Ba3Ni (Cmmm)

The starting structure is a calculated one from the Alexandria database (agm003928977).

We optimised the atoms and lattice with plane-wave r2SCAN in our DFT code, keeping the symmetry. For comparison we relaxed it with the hybrid HSE06 (our DFT code), PBEsol (our DFT code) and the machine-learned potential MACE-MPA-0.

Computing times, on virtual CPUs of a shared AMD EPYC server
Method | k-points | One run
r2SCAN (our DFT code) | 7×7×9 | 76 s on 1 CPU
r2SCAN (VASP) | 7×7×9 | not given
PBEsol (our DFT code) | 7×7×9 | 38 s on 1 CPU
r2SCAN+rVV10 (our DFT code) | 7×7×9 | 42 s on 1 CPU
HSE06 (our DFT code) | 6×6×7 | 63 s on 4 CPUs
MACE-MPA-0 | n/a | under 1 s on 1 CPU
PBEsol+DMFT (w2dynamics) | 8×6×6 | not given
One run is the wall time to compute the 4-atom cell from scratch, at fixed geometry with those k-points, plus any analysis of its bands, orbitals and charges, which differs between methods. DMFT's k-points and times are for primitive cells, which can have fewer atoms, and one run covers its bands and all the iterations of its loop.

A machine-learned potential finds that this structure, once disturbed, distorts and gains at least 39 meV per atom. The properties listed below are for a state with no moment on Ni. The Fermi velocity is from interpolated bands, which at times puts it 10 to 20% too low. HSE06 tends to make a metal's bands too wide and its moments too large, so a GGA is often nearer to measurement. The density of states is a broadened average over interpolated bands, and can be 20% or more from the value at the Fermi level itself.

The crystal is orthorhombic (Cmmm). Its primitive cell in JSON:
{"lattice_angstrom": [[3.2037, -6.9351, 0.0], [3.2037, 6.9351, 0.0], [0.0, 0.0, 4.4406]], "species": ["Ni", "Ba", "Ba", "Ba"], "fractional": [[0.5, 0.5, 0.0], [0.0, 0.0, 0.0], [0.6483, 0.3517, 0.5], [0.3517, 0.6483, 0.5]]}

At 0 K, PBEsol finds almost no stiffness against one strain. In r2SCAN it is unstable against its elements.

Property | r2SCAN | HSE06 | PBEsol | MACE-MPA-0
Formation energy (eV/atom) | 0.079 | 0.038 | 0.053 | 0.057
Volume per atom (Å³) | 49.33 | 50.75 | 45.28 | 50.09
Bulk modulus (GPa) | n/a | n/a | n/a | 13
Density of states at E_F (states/eV per atom) | 0.78 | 0.73 | 0.75 | n/a
Highest phonon at Γ (cm⁻¹) | n/a | 114 | 121 | 115
Mean Fermi velocity (10⁵ m/s) | 3.1 | 3.2 | 3.1 | n/a

It has no band gap in r2SCAN. It has none in HSE06 either. Dynamical mean-field theory (PBEsol+DMFT in w2dynamics; U = 8.5 eV and J = 0.93 eV on Ni d) describes the paramagnet at 600 K. Such results depend on U and J. The paramagnet is a Fermi liquid. It has a mass enhancement of 1.0 and no large unscreened d moment.